Relaxed structures: BaSrO2

In BaSrO2, one Ba atom in 8 was replaced by Y or Cs. All runs used one cell of 32 atoms, in which the atoms and the lattice relaxed.

BaSrO2 (P4/mmm), relaxed in PBE (VASP):
{"group": "P4/mmm", "cell": {"a": 3.844, "c": 5.429}, "sites": [["Ba", "1b", 0, 0, 0.5], ["O", "1a", 0, 0, 0], ["O", "1d", 0.5, 0.5, 0.5], ["Sr", "1c", 0.5, 0.5, 0]]}

Y substituting for Ba in BaSrO2 (P4/mmm), 1 in 8, spin-polarized, relaxed in PBE (VASP):
{"group": "I4/mmm", "cell": {"a": 10.735, "c": 10.745}, "sites": [["Ba", "2b", 0, 0, 0.5], ["Ba", "4c", 0, 0.5, 0], ["Ba", "8h", 0.2492, 0.2492, 0], ["O", "4d", 0, 0.5, 0.25], ["O", "4e", 0, 0, 0.2261], ["O", "8f", 0.25, 0.25, 0.25], ["O", "8i", 0, 0.2201, 0], ["O", "8j", 0, 0.2502, 0.5], ["Sr", "16n", 0, 0.2472, 0.247], ["Y", "2a", 0, 0, 0]]}

Cs substituting for Ba in BaSrO2 (P4/mmm), 1 in 8, spin-polarized, relaxed in PBE (VASP):
{"group": "I4/mmm", "cell": {"a": 10.897, "c": 10.895}, "sites": [["Ba", "2a", 0, 0, 0], ["Ba", "4c", 0, 0.5, 0], ["Ba", "8h", 0.2485, 0.2485, 0.5], ["Cs", "2b", 0, 0, 0.5], ["O", "4d", 0, 0.5, 0.25], ["O", "4e", 0, 0, 0.2388], ["O", "8f", 0.25, 0.25, 0.25], ["O", "8i", 0, 0.2498, 0], ["O", "8j", 0, 0.2628, 0.5], ["Sr", "16n", 0, 0.2511, 0.2478]]}
